Relaxed structures: Ga4Se3S

In Ga4Se3S, every Ga atom was replaced by Al or In. Each began in the structure of Ga4Se3S, and the atoms and the lattice relaxed within its symmetry.

Ga4Se3S (P3m1), relaxed in PBE+D3(BJ) (VASP):
{"group": "P3m1", "cell": {"a": 3.725, "c": 15.805}, "sites": [["Ga", "1a", 0, 0, 0.6704], ["Ga", "1a", 0, 0, 0.8249], ["Ga", "1c", "2/3", "1/3", 0.1776], ["Ga", "1c", "2/3", "1/3", 0.3324], ["S", "1a", 0, 0, 0.3973], ["Se", "1a", 0, 0, 0.1017], ["Se", "1c", "2/3", "1/3", 0.5946], ["Se", "1c", "2/3", "1/3", 0.901]]}

Al4Se3S (P3m1), held on the lattice of Ga4Se3S, relaxed in PBE+D3(BJ) (VASP):
{"group": "P3m1", "cell": {"a": 3.723, "c": 15.815}, "sites": [["Al", "1a", 0, 0, 0.6667], ["Al", "1a", 0, 0, 0.8282], ["Al", "1c", "2/3", "1/3", 0.1748], ["Al", "1c", "2/3", "1/3", 0.3365], ["S", "1a", 0, 0, 0.3981], ["Se", "1a", 0, 0, 0.1008], ["Se", "1c", "2/3", "1/3", 0.5927], ["Se", "1c", "2/3", "1/3", 0.9023]]}
